Relaxed structures: AsNbSe2Te2

In AsNbSe2Te2, every As atom was replaced by Y or Sb. Each began in the structure of AsNbSe2Te2, and the atoms and the lattice relaxed within its symmetry.

SbNbSe2Te2 (P-6m2), held on the lattice of AsNbSe2Te2, relaxed in PBE+D3(BJ) (GPAW):
{"group": "P-6m2", "cell": {"a": 3.49, "c": 13.378}, "sites": [["Nb", "1a", 0, 0, 0], ["Sb", "1d", "1/3", "2/3", 0.5], ["Se", "2h", "1/3", "2/3", 0.1224], ["Te", "2g", 0, 0, 0.3298]]}
